Ti4Co7Ge6 (Im-3m)

The starting structure is Materials Project mp-1188792.

Method
VASP relaxed the atoms and the lattice in PBE, with PBE PAW potentials (Ti_pv, Co, Ge_d), a 520 eV cutoff, Gaussian smearing of 0.1 eV and 5×5×5 k-points along the computed cell's own vectors. The spins are collinear and spin–orbit coupling is left out, so no moment has an orbital part. An atom's moment is the part within a sphere round it, so the atoms' moments needn't add up to the cell's.

Computing times, on virtual CPUs of a shared server
Method | k-points | Work | Runs | Total CPU time
PBE (VASP) | 5×5×5 | 1 cell of 17 atoms, relaxed | 4 | 1.9 h
A total includes any relaxation, mostly from another method's geometry, and further runs for band edges, spin states, other properties or references, whose cells and meshes can differ.

The PBE formation energy is against the pure elements, each relaxed by the same method, and has no fitted corrections. In a test on known compounds, such values lay typically 0.05 eV per atom from measured enthalpies, and over 0.18 in one case of ten. It doesn't show whether the crystal is stable against other compounds.

Structure
The crystal is cubic (Im-3m). Its 17-atom cell in extended XYZ format, in Å:
17
Lattice="-3.8292 3.8292 3.8292 3.8292 -3.8292 3.8292 3.8292 3.8292 -3.8292" pbc="T T T"
Ti -1.915 1.915 1.915
Ti 1.915 1.915 -1.915
Ti 1.915 -1.915 1.915
Ti 1.915 1.915 1.915
Co 0 0 0
Co 3.829 1.915 0
Co 0 1.915 3.829
Co 0 3.829 1.915
Co 3.829 0 1.915
Co 1.915 0 3.829
Co 1.915 3.829 0
Ge 0 2.396 0
Ge 0 5.262 0
Ge 0 0 2.396
Ge 0 0 5.262
Ge 2.396 0 0
Ge 5.262 0 0

Spin moments in μB, in the same order of atoms:
PBE: 0.00 0.00 0.00 0.00 0.00 0.00 0.00 0.00 0.00 0.00 0.00 0.00 0.00 0.00 0.00 0.00 0.00

Results
Net spin moment of the 17-atom cell: PBE gives 0.00 μB
Formation energy: PBE gives −0.506 eV/atom
Volume: PBE gives 13.21 Å³ per atom

In PBE the state given has no atom with a moment of 0.1 μB or more, and no gap or one of under 0.1 eV. Its spins started with sizes of 2.5 μB on Co. The crystal was first relaxed from a start with parallel spins, and two other patterns of signs were then tried at that geometry. Both ended with much the same moments as the first. An order that wasn't tried may lie lower. The relaxation kept the symmetry of the atoms and their starting spins. Any distortions of under 0.02 Å were then averaged out.